Relaxed structures: NbTaCo3Ir

Superlattices of NbTaCo3Ir and NbTaCo3Ag were built with (0001) interfaces. Each has n planes of Ir and then n of Ag, and n was varied. Indices refer to the conventional cell of the ordered crystal (R3m). On the cubic axes of the simpler crystal in which Co and Ir aren't told apart, (0001) is of the type {111}. Each stands free: its atoms and lattice relaxed, so the two kinds of layer share one in-plane lattice. The two pure crystals are given unstrained, in the same structure.

NbTaCo3Ir (R3m), spin-polarized, unstable to distortion according to a learned potential, relaxed in r2SCAN:
{"group": "R3m", "cell": {"a": 4.728, "c": 12.768}, "sites": [["Co", "9b", 0.1667, 0.3334, 0.4586], ["Ir", "3a", 0, 0, 0.6252], ["Nb", "3a", 0, 0, 0.009], ["Ta", "3a", 0, 0, 0.2401]]}

Nb2Ta2Co6AgIr (R3m), 1 + 1 superlattice, relaxed in PBEsol:
{"group": "R3m", "cell": {"a": 4.777, "c": 24.204}, "sites": [["Ag", "3a", 0, 0, 0.6873], ["Co", "9b", 0.0029, 0.5014, 0.9363], ["Co", "9b", 0.1675, 0.335, 0.7718], ["Ir", "3a", 0, 0, 0.1875], ["Nb", "3a", 0, 0, 0.5033], ["Nb", "3a", 0, 0, 0.9915], ["Ta", "3a", 0, 0, 0.3845], ["Ta", "3a", 0, 0, 0.8716]]}

Nb2Ta2Co6AgIr (R3m), 1 + 1 superlattice, relaxed in HSE06:
{"group": "R3m", "cell": {"a": 4.79, "c": 24.561}, "sites": [["Ag", "3a", 0, 0, 0.6875], ["Co", "9b", 0.0084, 0.5042, 0.937], ["Co", "9b", 0.1706, 0.3412, 0.7713], ["Ir", "3a", 0, 0, 0.1876], ["Nb", "3a", 0, 0, 0.5133], ["Nb", "3a", 0, 0, 0.9838], ["Ta", "3a", 0, 0, 0.3917], ["Ta", "3a", 0, 0, 0.8611]]}

Nb2Ta2Co6AgIr (R3m), 2 + 2 superlattice, spin-polarized, unstable to distortion according to a learned potential, relaxed in r2SCAN:
{"group": "R3m", "cell": {"a": 4.772, "c": 50.978}, "sites": [["Ag", "3a", 0, 0, 0.6568], ["Ag", "3a", 0, 0, 0.9059], ["Co", "9b", 0, 0.5, 0.2814], ["Co", "9b", 0.0002, 0.5001, 0.7813], ["Co", "9b", 0.0005, 0.5002, 0.032], ["Co", "9b", 0.1669, 0.3339, 0.864], ["Ir", "3a", 0, 0, 0.1562], ["Ir", "3a", 0, 0, 0.4064], ["Nb", "3a", 0, 0, 0.0035], ["Nb", "3a", 0, 0, 0.2522], ["Nb", "3a", 0, 0, 0.5008], ["Nb", "3a", 0, 0, 0.7525], ["Ta", "3a", 0, 0, 0.0615], ["Ta", "3a", 0, 0, 0.3094], ["Ta", "3a", 0, 0, 0.5585], ["Ta", "3a", 0, 0, 0.8101]]}

Nb2Ta2Co6AgIr (R3m), 2 + 2 superlattice, spin-polarized, unstable to distortion according to a learned potential, relaxed in PBEsol:
{"group": "R3m", "cell": {"a": 4.77, "c": 48.579}, "sites": [["Ag", "3a", 0, 0, 0.6568], ["Ag", "3a", 0, 0, 0.9066], ["Co", "9b", 0.0004, 0.5002, 0.7815], ["Co", "9b", 0.0005, 0.5003, 0.2816], ["Co", "9b", 0.0009, 0.5005, 0.5309], ["Co", "9b", 0.0013, 0.5007, 0.0322], ["Ir", "3a", 0, 0, 0.1568], ["Ir", "3a", 0, 0, 0.4061], ["Nb", "3a", 0, 0, 0.0045], ["Nb", "3a", 0, 0, 0.2487], ["Nb", "3a", 0, 0, 0.4982], ["Nb", "3a", 0, 0, 0.7519], ["Ta", "3a", 0, 0, 0.0642], ["Ta", "3a", 0, 0, 0.3089], ["Ta", "3a", 0, 0, 0.5577], ["Ta", "3a", 0, 0, 0.8109]]}

NbTaCo3Ag (R3m), unstable to distortion according to a learned potential, relaxed in HSE06:
{"group": "R3m", "cell": {"a": 4.861, "c": 12.09}, "sites": [["Ag", "3a", 0, 0, 0.3652], ["Co", "9b", 0.0021, 0.5011, 0.8651], ["Nb", "3a", 0, 0, 0.0157], ["Ta", "3a", 0, 0, 0.7737]]}
